Li4Pd2GaAl (P-6m2)

This crystal was modelled from Mg4Pd2GaAl (P-6m2) by replacing Mg by Li.

How was it computed?
VASP relaxed the cell in r2SCAN, with PBE PAW potentials (Li_sv, Al, Ga_d, Pd), a 520 eV cutoff, Gaussian smearing of 0.1 eV. That geometry also served for the hybrid HSE06 (VASP). A copy was also relaxed with the machine-learned potential PET-OMat-S.

Computing times, on virtual CPUs of a shared Intel Xeon server
Method | k-points | One run
r2SCAN (VASP) | 10×10×4 | not given
r2SCAN (GPAW) | 10×10×4 | 3.3 min on 4 CPUs
mBEEF (VASP) | 10×10×4 | not given
HSE06 (VASP) | 8×8×4 | not given
PET-OMat-S | n/a | under 1 s on 1 CPU
One run is the wall time to compute the 8-atom cell from scratch, at fixed geometry with those k-points, plus any analysis of its bands, orbitals and charges, which differs between methods. HSE06 (VASP) takes its exact exchange from every second k-point along each axis.

HSE06 tends to make a metal's bands too wide and its moments too large, so a GGA is often nearer to measurement. The density of states is a broadened average over interpolated bands, and can be 20% or more from the value at the Fermi level itself.

Where are the atoms?
The crystal is hexagonal (P-6m2). Its primitive cell in fractional coordinates:
a, b, c = 4.315, 4.315, 7.845 Å; α, β, γ = 90°, 90°, 120°
Li 0 0 0.3284
Li 0 0 0.6716
Li 0.6667 0.3333 0.1668
Li 0.6667 0.3333 0.8332
Al 0.3333 0.6667 0.5
Ga 0.3333 0.6667 0
Pd 0 0 0
Pd 0.6667 0.3333 0.5

What is known of its stability?
At 0 K, PET-OMat-S finds it unstable, with imaginary vibration at the zone centre (down to 173i cm⁻¹).

What does the calculation predict?
Method | Formation energy (eV/atom) | Volume per atom (Å³) | Bulk modulus (GPa) | Density of states at E_F (states/eV per atom)
r2SCAN | −0.451 | 15.81 | n/a | 0.39
HSE06 | n/a | n/a | n/a | 0.30
PET-OMat-S | −0.452 | 16.27 | 48 | n/a

It has no band gap in r2SCAN. It has none in HSE06 either.